Relaxed structures: LiLu4AlSe8

In LiLu4AlSe8, every Se atom was replaced by S or Te. Each began in the structure of LiLu4AlSe8, and the atoms and the lattice relaxed within its symmetry.

LiLu4AlSe8 (F-43m), relaxed in PBEsol (GPAW):
{"group": "F-43m", "cell": {"a": 11.227}, "sites": [["Al", "4a", 0, 0, 0], ["Li", "4c", 0.25, 0.25, 0.25], ["Lu", "16e", 0.1199, 0.1199, 0.6199], ["Se", "16e", 0.1214, 0.1214, 0.3786], ["Se", "16e", 0.1261, 0.1261, 0.8739]]}

LiLu4AlS8 (F-43m), held on the lattice of LiLu4AlSe8, relaxed in PBEsol (GPAW):
{"group": "F-43m", "cell": {"a": 11.227}, "sites": [["Al", "4a", 0, 0, 0], ["Li", "4c", 0.25, 0.25, 0.25], ["Lu", "16e", 0.1194, 0.1194, 0.6194], ["S", "16e", 0.115, 0.115, 0.385], ["S", "16e", 0.1252, 0.1252, 0.8748]]}
